Cubic CuRuIrNi from first principles

CuRuIrNi was derived from TiRuCoNi (F-43m; itself made from TiRu2Al by substitution) by replacing Ti by Cu, then replacing Co by Ir.

How was it computed?
VASP relaxed the cell in PBEsol, with PBE PAW potentials (Ni, Cu, Ru_pv, Ir), a 500 eV cutoff, Gaussian smearing of 0.1 eV. That geometry also served for r2SCAN (VASP). A copy was also relaxed with the machine-learned potential PET-OMat-S.

Computing times, on virtual CPUs of a shared server
Method | k-points | One run
PBEsol (VASP) | 12×12×12 | 55 s on 1 CPU
r2SCAN (VASP) | 12×12×12 | 4.8 min on 1 CPU
PET-OMat-S | n/a | under 1 s on 1 CPU
One run is the wall time to compute the 4-atom cell from scratch, at fixed geometry with those k-points, plus any analysis of its bands, orbitals and charges, which differs between methods.

A machine-learned potential finds that this structure, once disturbed, distorts and gains at least 189 meV per atom. The density of states is a broadened average over interpolated bands, and can be 20% or more from the value at the Fermi level itself. The properties listed below are for a state with no moment on Ni. The Fermi velocity is from interpolated bands, which at times puts it 10 to 20% too low.

Where are the atoms?
{"space_group": "F-43m (No. 216)", "abc_angstrom": [5.868, 5.868, 5.868], "angles": [90, 90, 90], "sites": [["Cu", "4b", 0, 0, 0.5], ["Ir", "4a", 0, 0, 0], ["Ni", "4d", 0.25, 0.25, 0.75], ["Ru", "4c", 0.25, 0.25, 0.25]]}

What does the calculation predict?
Formation energy (eV/atom): PBEsol gives 0.304, PET-OMat-S gives 0.280
Volume per atom (Å³): PBEsol gives 12.63, PET-OMat-S gives 13.07
Density of states at E_F (states/eV per atom): PBEsol gives 1.21, r2SCAN gives 1.10
Mean Fermi velocity (10⁵ m/s): PBEsol gives 2.0, r2SCAN gives 2.1

It has no band gap in PBEsol, and the states at the Fermi level are mainly Ru d, Ni d and Ir d.

What is known of its stability?
At 0 K, PET-OMat-S finds it unstable against strain. In PBEsol it is unstable against its elements.